Computed properties of MoRu4Cu (P-6m2)

This crystal was built from MoRu4Ir (P-6m2; itself made from Ru by substitution) by replacing Ir by Cu.

Method
The geometry is from PBEsol (GPAW, 650 eV cutoff) under symmetry constraints. Values from the machine-learned potential PET-OMat-S and PBE (our DFT code) follow a separate relaxation.

Computing times, on virtual CPUs of a shared Intel Xeon (Granite Rapids) server
Method | k-points | One run
PBEsol (GPAW) | 16×16×3 | not given
PBE (our DFT code) | 16×16×3 | 23 s on 1 CPU
r2SCAN (our DFT code) | 16×16×3 | 52 s on 1 CPU
PET-OMat-S | n/a | under 1 s on 1 CPU
One run is the wall time to compute the 6-atom cell from scratch, at fixed geometry with those k-points, plus any analysis of its bands, orbitals and charges, which differs between methods.

The density of states is a broadened average over interpolated bands, and can be 20% or more from the value at the Fermi level itself.

Structure
{"space_group": "P-6m2 (No. 187)", "abc_angstrom": [2.7, 2.7, 12.818], "angles": [90, 90, 120], "sites": [["Mo", "1b", 0, 0, 0.5], ["Ru", "2i", 0.6667, 0.3333, 0.3267], ["Ru", "2g", 0, 0, 0.1658], ["Cu", "1e", 0.6667, 0.3333, 0]]}

Stability
At 0 K, PET-OMat-S finds no imaginary vibration at the zone centre. In PBEsol it is unstable against its elements.

Properties
Property | Method and value
Formation energy (eV/atom) | PBEsol gives 0.124, PET-OMat-S gives 0.124, PBE gives 0.118
Volume per atom (Å³) | PBEsol gives 13.49, PET-OMat-S gives 13.95, PBE gives 13.97
Bulk modulus (GPa) | PET-OMat-S gives 243
Density of states at E_F (states/eV per atom) | PBEsol gives 0.91, PBE gives 0.95

It has no band gap in PBEsol, and the states at the Fermi level are mainly Ru d.